C8H18As2O4 (C2/m)

This crystal was built from C8H18N2O4 (C2/m) by replacing N by As.

Method
We optimised the atoms and lattice with plane-wave r2SCAN+D3(BJ) in our DFT code, keeping the symmetry. We then ran the hybrid HSE06+D3(BJ) (VASP) on the result.

Computing times, on virtual CPUs of a shared AMD EPYC server
Method | k-points | One run
r2SCAN+D3(BJ) (our DFT code) | 3×3×4 | 76 s on 1 CPU
r2SCAN+D3(BJ) (VASP) | 3×3×4 | not given
r2SCAN+rVV10 (our DFT code) | 3×3×4 | 48 s on 2 CPUs
HISS (our DFT code) | 3×3×3 | 72 s on 2 CPUs
HSE06+D3(BJ) (VASP) | 3×3×3 | not given
One run is the wall time to compute the 32-atom cell from scratch, at fixed geometry with those k-points, plus any analysis of its bands, orbitals and charges, which differs between methods. Semilocal runs correct the energies, forces and stresses of HISS (our DFT code) and HSE06+D3(BJ) (VASP) for a coarse k-mesh, and a single run's time leaves them out.

An atom moved by 1.8 Å as the cell relaxed, so its bonds may not be those that it was built with. The cell's proportions changed by 49% as it relaxed. The formation energy's elemental references include diamond-cubic C. The HSE06+D3(BJ) k-mesh is coarse, which can put its gap about 0.05 eV off.

Structure
The crystal is monoclinic, C2/m (No. 12), with a = 12.984 Å, b = 6.867 Å, c = 8.036 Å, β = 111.2°. Its sites are H 4i (0.3153, 0, 0.365), 4i (0.2614, 0, 0.735), 8j (0.0746, 0.150, 0.439), 8j (0.4613, 0.216, 0.295), 4i (0.0579, 0, 0.907), 8j (0.1435, 0.129, 0.099); C 8j (0.0250, 0.281, 0.428), 4i (0.7692, 0, 0.050), 4i (0.1370, 0, 0.017); As 4i (0.3761, 0, 0.565); O 4i (0.1964, 0, 0.772), 4i (0.3278, 0, 0.045).

Stability
At 0 K, rVV10 in our DFT code finds it unstable, with imaginary vibration at the zone centre (down to 90i cm⁻¹).

Properties
Method | Band gap (eV) | Formation energy (eV/atom) | Volume per atom (Å³) | Harmonic-mean electron mass (m_e)
r2SCAN+D3(BJ) | 4.67 | −0.361 | 10.44 | 4.133
HSE06+D3(BJ) | 5.56 | n/a | n/a | n/a

In r2SCAN+D3(BJ) the gap is indirect; the valence edge is mainly As p and C p; the conduction edge is mainly C p and O p. The hybrid HISS in our DFT code disagrees on the harmonic-mean electron mass, giving 1.901 m_e. The machine-learned potential MACE-MPA-0+D3(BJ) has no result, as it relaxes the crystal to another structure.